Orthorhombic Ti3Cu5 from first principles

Ti3Cu5 was built from Ti3Co5 (Cmmm) by replacing Co by Cu.

How was it computed?
VASP relaxed the cell in PBEsol, with PBE PAW potentials (Ti_sv, Cu), a 500 eV cutoff, Gaussian smearing of 0.1 eV. That geometry also served for r2SCAN (VASP). A copy was also relaxed with the machine-learned potential MACE-MPA-0.

Computing times, on virtual CPUs of a shared Intel Xeon server
Method | k-points | One run
PBEsol (VASP) | 7×7×9 | 4 min on 1 CPU
r2SCAN (VASP) | 7×7×9 | 4.9 min on 4 CPUs
MACE-MPA-0 | n/a | under 1 s on 1 CPU
One run is the wall time to compute the 8-atom cell from scratch, at fixed geometry with those k-points, plus any analysis of its bands, orbitals and charges, which differs between methods.

A machine-learned potential finds that this structure, once disturbed, distorts and gains at least 22 meV per atom. The density of states is a broadened average over interpolated bands, and can be 20% or more from the value at the Fermi level itself.

What does the calculation predict?
Property | Method and value
Formation energy (eV/atom) | PBEsol gives −0.003, MACE-MPA-0 gives −0.018
Volume per atom (Å³) | PBEsol gives 13.36, MACE-MPA-0 gives 14.04
Bulk modulus (GPa) | MACE-MPA-0 gives 127
Density of states at E_F (states/eV per atom) | PBEsol gives 1.18, r2SCAN gives 1.05

It has no band gap in PBEsol, and the states at the Fermi level are mainly Ti d and Cu d.

What is known of its stability?
At 0 K, MACE-MPA-0 finds it unstable, with imaginary vibration at the zone centre (down to 69i cm⁻¹).

Where are the atoms?
The crystal is orthorhombic (Cmmm). Its primitive cell in POSCAR format:
Ti3Cu5
1.0
0 -4.2643 -2.9464
0 4.2643 -2.9464
4.2524 0 0
Ti Cu
3 5
Direct
0 0 0
0.7302 0.2698 0.5
0.2698 0.7302 0.5
0.5 0.5 0
0 0.5 0
0.5 0 0
0.2285 0.2285 0.5
0.7715 0.7715 0.5